Relaxed structures: Ti2SiGe

One point defect at a time was put into Ti2SiGe: Ge vacancy; H interstitial. The perfect cell has 32 atoms. Its lattice was held, and the atoms relaxed.

Ti2SiGe (Pmmm), relaxed in PBE (GPAW):
{"group": "Pmmm", "cell": {"a": 3.667, "b": 3.795, "c": 4.44}, "sites": [["Ge", "1e", 0, 0.5, 0], ["Si", "1h", 0.5, 0.5, 0.5], ["Ti", "1b", 0.5, 0, 0], ["Ti", "1c", 0, 0, 0.5]]}

A neutral Ge vacancy in Ti2SiGe (Pmmm), 32-atom cell, relaxed in PBE (GPAW):
{"group": "Fmmm", "cell": {"a": 8.879, "b": 14.668, "c": 15.18}, "sites": [["Ge", "4a", 0, 0, 0], ["Ge", "8c", 0, 0.25, 0.25], ["Ge", "8h", 0, 0.2497, 0.5], ["Ge", "8i", 0, 0, 0.2509], ["Si", "16k", 0.25, 0.1234, 0.25], ["Si", "16o", 0.2395, 0.1263, 0.5], ["Ti", "16j", 0.25, 0.25, 0.127], ["Ti", "16m", 0, 0.1246, 0.1239], ["Ti", "16m", 0, 0.1251, 0.377], ["Ti", "16n", 0.2491, 0, 0.3789]]}

A neutral H interstitial in Ti2SiGe (Pmmm), 32-atom cell, relaxed in PBE (GPAW):
{"group": "Fmm2", "cell": {"a": 14.668, "b": 15.18, "c": 8.879}, "sites": [["Ge", "8d", 0.126, 0, 0.5241], ["Ge", "8d", 0.1322, 0, 0.0242], ["Ge", "16e", 0.124, 0.2492, 0.0241], ["H", "4a", 0, 0, 0.024], ["Si", "4a", 0, 0, 0.2941], ["Si", "4a", 0, 0, 0.7541], ["Si", "8b", 0.25, 0.25, 0.2741], ["Si", "8c", 0, 0.25, 0.7741], ["Si", "8d", 0.25, 0, 0.7741], ["Ti", "8c", 0, 0.1233, 0.0241], ["Ti", "8c", 0, 0.1268, 0.5241], ["Ti", "16e", 0.125, 0.1245, 0.7743], ["Ti", "16e", 0.125, 0.1245, 0.2739], ["Ti", "16e", 0.2492, 0.1274, 0.5241]]}
